Relaxed structures: Cd2HgS3

In Cd2HgS3, one S atom in 15 (next to 2 Cd and 2 Hg) was replaced by Cl or Sb. All runs used one cell of 30 atoms, in which the atoms and the lattice relaxed.

Cd2HgS3 (Cm), relaxed in PBE (GPAW):
{"group": "Cm", "cell": {"a": 7.279, "b": 12.611, "c": 4.206, "beta": 125.3}, "sites": [["Cd", "4b", 0.4994, 0.3329, 0.9994], ["Hg", "2a", 0.001, 0.5, 0.0008], ["S", "2a", 0.2444, 0, 0.2443], ["S", "4b", 0.253, 0.3316, 0.253]]}

Cl substituting for S (next to 2 Cd and 2 Hg) in Cd2HgS3 (Cm), 1 in 15, relaxed in PBE (GPAW):
30
Lattice="6.3563 -6.3321 2.9988 -6.3563 -6.3321 -2.9988 8.4835 0 -6.0155" pbc="T T T"
S 4.246 -8.447 -7.532
S 4.246 -4.217 -7.532
Hg 0.064 -6.332 -5.976
Hg 4.219 -6.332 -5.964
Hg 8.443 -6.332 -6.02
Cd 8.47 -10.418 -5.906
Cd 8.47 -2.246 -5.906
S 6.348 -10.531 -4.51
S 6.355 -6.332 -4.478
S 6.348 -2.133 -4.51
S -2.087 -6.332 -4.432
S 2.125 -6.332 -4.424
S 10.574 -6.332 -4.443
Cd -2.13 -8.459 -2.978
Cd 2.114 -8.466 -2.994
Cd 10.628 -8.486 -3.022
Cd 6.358 -8.427 -3.021
Cd -2.13 -4.205 -2.978
Cd 2.114 -4.198 -2.994
Cd 6.358 -4.237 -3.021
Cd 10.628 -4.178 -3.022
S 8.486 -8.49 -1.561
S 8.486 -4.174 -1.561
S -0.003 -8.476 -1.531
S 4.25 -8.489 -1.538
S -0.003 -4.188 -1.531
S 4.25 -4.175 -1.538
Hg 8.869 -6.332 -0.26
Hg 3.878 -6.332 -0.226
Cl 6.365 -6.332 1.641

Sb substituting for S (next to 2 Cd and 2 Hg) in Cd2HgS3 (Cm), 1 in 15, spin-polarized, relaxed in PBE (GPAW):
30
Lattice="6.3306 -6.3219 3.0278 -6.3306 -6.3219 -3.0278 8.4243 0 -6.0207" pbc="T T T"
S 4.268 -8.489 -7.507
S 4.268 -4.155 -7.507
Hg 4.203 -6.322 -6.054
Hg 0.026 -6.322 -6.022
Hg 8.417 -6.322 -6.017
Cd 8.447 -10.314 -5.858
Cd 8.447 -2.329 -5.858
S 6.3 -10.493 -4.471
S -2.093 -6.322 -4.527
S 2.117 -6.322 -4.497
S 6.299 -6.322 -4.492
S 10.509 -6.322 -4.5
S 6.3 -2.15 -4.471
Cd 2.078 -8.466 -3.067
Cd -2.119 -8.431 -3.062
Cd -2.119 -4.213 -3.062
Cd 2.078 -4.178 -3.067
Cd 6.276 -8.4 -2.979
Cd 10.587 -8.389 -2.993
Cd 10.587 -4.254 -2.993
Cd 6.276 -4.244 -2.979
S 4.145 -8.476 -1.57
S 8.44 -8.456 -1.592
S -0.014 -8.41 -1.554
S -0.014 -4.234 -1.554
S 4.145 -4.168 -1.57
S 8.44 -4.187 -1.592
Hg 4.27 -6.322 -0.056
Hg 8.422 -6.322 -0.068
Sb 6.335 -6.322 1.681
